Orthorhombic BiSc2F9 from first principles

BiSc2F9 was built from YSc2F9 (Amm2; itself made from ScF3 by substitution) by replacing Y by Bi.

We optimised the atoms and lattice with plane-wave PBEsol in our DFT code, keeping the symmetry. We then ran the hybrid HSE03 (our DFT code) on the result. For comparison we relaxed it with the machine-learned potential PET-MAD-S 1.6.

Computing times, on virtual CPUs of a shared Intel Xeon (Granite Rapids) server
Method | k-points | One run
PBEsol (our DFT code) | 6×5×5 | 84 s on 1 CPU
r2SCAN (VASP) | 6×5×5 | not given
HSE03 (our DFT code) | 3×3×3 | 4.7 min on 1 CPU
PET-MAD-S 1.6 | n/a | under 1 s on 1 CPU
One run is the wall time to compute the 12-atom cell from scratch, at fixed geometry with those k-points, plus any analysis of its bands, orbitals and charges, which differs between methods.

A machine-learned potential finds that this structure, once disturbed, distorts and gains at least 18 meV per atom. The HSE03 k-mesh misses a band edge, which was reached by a step of 0.74 eV along the PBEsol bands. Spin-orbit coupling is left out of the properties listed below, though the crystal holds Bi.

The crystal is orthorhombic (Cmmm). Its primitive cell in extended XYZ format, in Å:
12
Lattice="4.2347 0 0 0 2.9506 8.8986 0 -2.9506 8.8986" pbc="T T T"
F 2.117 0 11.865
F 0 -1.475 7.416
F 0 1.475 7.416
F 2.117 0 17.671
F 0 1.378 4.601
F 0 -1.378 4.601
F 2.117 0 6.059
F 0 1.573 10.23
F 0 -1.573 10.23
Sc 0 0 17.683
Sc 0 0 6.047
Bi 0 0 11.865

Property | Method and value
Band gap (eV) | PBEsol gives 4.54, HSE03 gives 6.05
Formation energy (eV/atom) | PBEsol gives −3.395, PET-MAD-S 1.6 gives −3.652
Volume per atom (Å³) | PBEsol gives 18.53, PET-MAD-S 1.6 gives 18.75
Bulk modulus (GPa) | PBEsol gives 84, PET-MAD-S 1.6 gives 81
Long-wavelength refractive index | PBEsol gives 1.55
Shear modulus (GPa) | PBEsol gives 32, PET-MAD-S 1.6 gives 32

In PBEsol the gap is indirect; the valence edge is mainly F p and Bi s; the conduction edge is mainly Sc d.

At 0 K, PBEsol finds it unstable, with imaginary vibration at the zone centre (down to 152i cm⁻¹).